Relaxed structures: NbW4

Films of NbW4 with (110) faces were cut to different thicknesses. Each has the bulk's composition, and bare surfaces. The in-plane lattice was held at the bulk's, and all atoms relaxed.

NbW4 (I4/mmm), relaxed in r2SCAN (VASP):
{"group": "I4/mmm", "cell": {"a": 3.192, "c": 16.018}, "sites": [["Nb", "2a", 0, 0, 0], ["W", "4e", 0, 0, 0.1998], ["W", "4e", 0, 0, 0.3971]]}

NbW4 (I4/mmm), relaxed in PBEsol (Quantum ESPRESSO):
{"group": "I4/mmm", "cell": {"a": 3.171, "c": 15.909}, "sites": [["Nb", "2a", 0, 0, 0], ["W", "4e", 0, 0, 0.1998], ["W", "4e", 0, 0, 0.3975]]}

The (110) surface of NbW4 (I4/mmm), 4.5 Å film, relaxed in r2SCAN (VASP):
10
Lattice="8.3214 0.0003 0 -1.2246 4.345 0 0 0 15.2438" pbc="T T F"
Nb -0.612 2.172 6.474
W 1.601 0.451 6.606
W 4.632 1.306 6.591
W 2.465 3.04 6.591
W 5.495 3.894 6.606
W 6.108 1.721 8.637
W 0.989 2.624 8.637
W 3.077 0.867 8.652
W 4.02 3.478 8.652
Nb 0 0 8.769

The (110) surface of NbW4 (I4/mmm), 4.5 Å film, relaxed in PBEsol (Quantum ESPRESSO):
10
Lattice="8.2642 0 0 -1.2164 4.3157 0 0 0 15.2438" pbc="T T F"
Nb -0.608 2.158 6.492
W 1.583 0.446 6.605
W 4.603 1.297 6.594
W 2.445 3.018 6.594
W 5.464 3.869 6.605
W 3.053 0.861 8.65
W 6.073 1.712 8.638
W 0.975 2.604 8.638
W 3.995 3.455 8.65
Nb 0 0 8.751

The (110) surface of NbW4 (I4/mmm), 6.7 Å film, relaxed in r2SCAN (VASP):
15
Lattice="8.3214 0.0003 0 -1.2246 4.345 0 0 0 17.4875" pbc="T T F"
Nb -0.612 2.172 6.422
W 1.613 0.455 6.562
W 4.635 1.306 6.584
W 2.462 3.039 6.584
W 5.484 3.891 6.562
Nb 0 0 8.744
W 3.076 0.867 8.744
W 6.144 1.732 8.744
W 0.953 2.614 8.744
W 4.021 3.478 8.744
W 1.613 0.455 10.926
W 4.635 1.306 10.903
W 2.462 3.039 10.903
W 5.484 3.891 10.926
Nb -0.612 2.172 11.065

The (110) surface of NbW4 (I4/mmm), 6.7 Å film, relaxed in PBEsol (Quantum ESPRESSO):
15
Lattice="8.2642 0 0 -1.2164 4.3157 0 0 0 17.4875" pbc="T T F"
Nb -0.608 2.158 6.437
W 1.595 0.45 6.575
W 4.603 1.297 6.596
W 2.445 3.018 6.596
W 5.453 3.866 6.575
Nb 0 0 8.744
W 3.055 0.861 8.744
W 6.11 1.722 8.744
W 0.938 2.594 8.744
W 3.993 3.455 8.744
W 1.595 0.45 10.912
W 4.603 1.297 10.892
W 2.445 3.018 10.892
W 5.453 3.866 10.912
Nb -0.608 2.158 11.05

The (110) surface of NbW4 (I4/mmm), 9.0 Å film, relaxed in r2SCAN (VASP):
20
Lattice="8.3214 0.0003 0 -1.2246 4.345 0 0 0 19.7312" pbc="T T F"
Nb -0.612 2.172 6.428
W 1.619 0.456 6.561
W 4.626 1.304 6.588
W 2.471 3.041 6.588
W 5.478 3.889 6.561
Nb 0 0 8.716
W 3.078 0.868 8.741
W 6.141 1.731 8.73
W 0.956 2.614 8.73
W 4.018 3.478 8.741
W 1.568 0.442 11.001
W 4.631 1.305 10.99
Nb -0.612 2.172 11.015
W 2.466 3.04 10.99
W 5.529 3.903 11.001
W 3.083 0.869 13.143
W 4.014 3.476 13.143
W 6.09 1.717 13.17
W 1.006 2.629 13.17
Nb 0 0 13.303

The (110) surface of NbW4 (I4/mmm), 9.0 Å film, relaxed in PBEsol (Quantum ESPRESSO):
20
Lattice="8.2642 0 0 -1.2164 4.3157 0 0 0 19.7312" pbc="T T F"
Nb -0.608 2.158 6.452
W 1.602 0.451 6.579
W 4.595 1.295 6.604
W 2.453 3.02 6.604
W 5.446 3.864 6.579
Nb 0 0 8.723
W 3.057 0.862 8.75
W 6.105 1.721 8.738
W 0.942 2.595 8.738
W 3.991 3.454 8.75
W 1.551 0.437 10.993
W 4.599 1.296 10.981
Nb -0.608 2.158 11.008
W 2.449 3.02 10.981
W 5.497 3.879 10.993
W 3.061 0.863 13.128
W 3.987 3.453 13.128
W 6.054 1.706 13.153
W 0.994 2.609 13.153
Nb 0 0 13.279
